Relaxed structures: PdAg2S

In PdAg2S, every S atom was replaced by O, Se or Te. Each began in the structure of PdAg2S, and the atoms and the lattice relaxed within its symmetry.

PdAg2S (Cmcm), relaxed in PBEsol (VASP):
{"group": "Cmcm", "cell": {"a": 7.999, "b": 5.73, "c": 5.761}, "sites": [["Ag", "8g", 0.1955, 0.3304, 0.25], ["Pd", "4a", 0, 0, 0], ["S", "4c", 0, 0.3119, 0.75]]}

PdAg2O (Cmcm), relaxed in PBEsol (VASP):
{"group": "Cmcm", "cell": {"a": 7.972, "b": 5.281, "c": 5.442}, "sites": [["Ag", "8g", 0.1877, 0.3705, 0.25], ["O", "4c", 0, 0.2803, 0.75], ["Pd", "4a", 0, 0, 0]]}

PdAg2Se (Cmcm), relaxed in PBEsol (VASP):
{"group": "Cmcm", "cell": {"a": 8.087, "b": 6.155, "c": 5.65}, "sites": [["Ag", "8g", 0.1909, 0.3134, 0.25], ["Pd", "4a", 0, 0, 0], ["Se", "4c", 0, 0.3203, 0.75]]}

PdAg2Te (Cmcm), unstable to distortion according to a learned potential, relaxed in PBEsol (VASP):
{"group": "Cmcm", "cell": {"a": 8.139, "b": 6.805, "c": 5.627}, "sites": [["Ag", "8g", 0.1778, 0.2976, 0.25], ["Pd", "4a", 0, 0, 0], ["Te", "4c", 0, 0.3194, 0.75]]}

PdAg2Se (Cmcm), held on the lattice of PdAg2S, relaxed in r2SCAN (VASP):
{"group": "Cmcm", "cell": {"a": 8.044, "b": 5.813, "c": 5.949}, "sites": [["Ag", "8g", 0.1933, 0.3097, 0.25], ["Pd", "4a", 0, 0, 0], ["Se", "4c", 0, 0.3246, 0.75]]}

PdAg2Se (Cmcm), held on the lattice of PdAg2S, relaxed in PBEsol (VASP):
{"group": "Cmcm", "cell": {"a": 7.999, "b": 5.73, "c": 5.761}, "sites": [["Ag", "8g", 0.1975, 0.3104, 0.25], ["Pd", "4a", 0, 0, 0], ["Se", "4c", 0, 0.3329, 0.75]]}
